Relaxed structures: CaZn

Films of CaZn with (110) faces were cut to different thicknesses. Each has the bulk's composition, and bare surfaces. The in-plane lattice was held at the bulk's, and all atoms relaxed.

CaZn (Pm-3m), relaxed in r2SCAN+rVV10:
{"group": "Pm-3m", "cell": {"a": 3.633}, "sites": [["Ca", "1a", 0, 0, 0], ["Zn", "1b", 0.5, 0.5, 0.5]]}

The (110) surface of CaZn (Pm-3m), 5.1 Å film, relaxed in r2SCAN:
4
Lattice="3.6527 0 0 0 5.1657 0 0 0 15.5546" pbc="T T F"
Ca 0 3.879 6.344
Zn 1.826 1.297 6.86
Zn 1.826 3.87 8.695
Ca 0 1.288 9.21

The (110) surface of CaZn (Pm-3m), 5.1 Å film, relaxed in PBEsol:
4
Lattice="3.6109 0 0 0 5.1069 0 0 0 15.5546" pbc="T T F"
Ca 0 3.837 6.339
Zn 1.805 1.284 6.887
Zn 1.805 3.824 8.667
Ca 0 1.272 9.215

The (110) surface of CaZn (Pm-3m), 5.1 Å film, relaxed in r2SCAN+rVV10:
4
Lattice="3.6331 0 0 0 5.1379 0 0 0 15.5546" pbc="T T F"
Ca 0 3.856 6.322
Zn 1.817 1.288 6.885
Zn 1.817 3.851 8.669
Ca 0 1.283 9.233

The (110) surface of CaZn (Pm-3m), 10.2 Å film, relaxed in r2SCAN+rVV10:
8
Lattice="3.6331 0 0 0 5.1379 0 0 0 20.6638" pbc="T T F"
Ca 0 3.855 6.325
Zn 1.817 1.287 6.767
Zn 1.817 3.855 8.756
Ca 0 1.286 9.139
Ca 0 3.855 11.524
Zn 1.817 1.286 11.907
Zn 1.817 3.854 13.896
Ca 0 1.285 14.339

The (110) surface of CaZn (Pm-3m), 15.3 Å film, relaxed in r2SCAN:
12
Lattice="3.6527 0 0 0 5.1657 0 0 0 25.773" pbc="T T F"
Ca 0 3.877 6.335
Zn 1.826 1.295 6.656
Zn 1.826 3.877 8.823
Ca 0 1.294 9.059
Ca 0 3.877 11.538
Zn 1.826 1.294 11.696
Zn 1.826 3.876 14.077
Ca 0 1.293 14.235
Ca 0 3.876 16.714
Zn 1.826 1.293 16.95
Zn 1.826 3.875 19.117
Ca 0 1.292 19.438

The (110) surface of CaZn (Pm-3m), 15.3 Å film, relaxed in PBEsol:
12
Lattice="3.6109 0 0 0 5.1069 0 0 0 25.773" pbc="T T F"
Ca 0 3.833 6.392
Zn 1.805 1.28 6.743
Zn 1.805 3.833 8.86
Ca 0 1.279 9.111
Ca 0 3.833 11.551
Zn 1.805 1.279 11.714
Zn 1.805 3.832 14.059
Ca 0 1.278 14.222
Ca 0 3.832 16.662
Zn 1.805 1.278 16.913
Zn 1.805 3.831 19.03
Ca 0 1.277 19.381

The (110) surface of CaZn (Pm-3m), 15.3 Å film, relaxed in r2SCAN+rVV10:
12
Lattice="3.6331 0 0 0 5.1379 0 0 0 25.773" pbc="T T F"
Ca 0 3.856 6.339
Zn 1.817 1.287 6.696
Zn 1.817 3.856 8.822
Ca 0 1.287 9.084
Ca 0 3.856 11.536
Zn 1.817 1.287 11.715
Zn 1.817 3.855 14.058
Ca 0 1.286 14.237
Ca 0 3.855 16.689
Zn 1.817 1.286 16.95
Zn 1.817 3.855 19.076
Ca 0 1.286 19.434

The (110) surface of CaZn (Pm-3m), 20.4 Å film, relaxed in r2SCAN:
16
Lattice="3.6527 0 0 0 5.1657 0 0 0 30.8821" pbc="T T F"
Ca 0 3.878 6.336
Zn 1.826 1.295 6.658
Zn 1.826 3.877 8.823
Ca 0 1.295 9.045
Ca 0 3.877 11.532
Zn 1.826 1.295 11.64
Zn 1.826 3.877 14.105
Ca 0 1.294 14.176
Ca 0 3.877 16.706
Zn 1.826 1.294 16.777
Zn 1.826 3.876 19.242
Ca 0 1.294 19.35
Ca 0 3.876 21.837
Zn 1.826 1.294 22.059
Zn 1.826 3.876 24.224
Ca 0 1.293 24.546

The (110) surface of CaZn (Pm-3m), 20.4 Å film, relaxed in PBEsol:
16
Lattice="3.6109 0 0 0 5.1069 0 0 0 30.8821" pbc="T T F"
Ca 0 3.834 6.418
Zn 1.805 1.281 6.765
Zn 1.805 3.834 8.888
Ca 0 1.28 9.124
Ca 0 3.833 11.572
Zn 1.805 1.28 11.688
Zn 1.805 3.833 14.112
Ca 0 1.28 14.192
Ca 0 3.833 16.69
Zn 1.805 1.279 16.77
Zn 1.805 3.832 19.194
Ca 0 1.279 19.31
Ca 0 3.832 21.758
Zn 1.805 1.279 21.994
Zn 1.805 3.831 24.117
Ca 0 1.278 24.464

The (110) surface of CaZn (Pm-3m), 20.4 Å film, relaxed in r2SCAN+rVV10:
16
Lattice="3.6331 0 0 0 5.1379 0 0 0 30.8821" pbc="T T F"
Ca 0 3.857 6.356
Zn 1.817 1.288 6.709
Zn 1.817 3.857 8.839
Ca 0 1.288 9.082
Ca 0 3.856 11.545
Zn 1.817 1.288 11.668
Zn 1.817 3.856 14.102
Ca 0 1.287 14.186
Ca 0 3.856 16.696
Zn 1.817 1.287 16.781
Zn 1.817 3.856 19.214
Ca 0 1.287 19.337
Ca 0 3.856 21.8
Zn 1.817 1.287 22.044
Zn 1.817 3.855 24.173
Ca 0 1.286 24.527
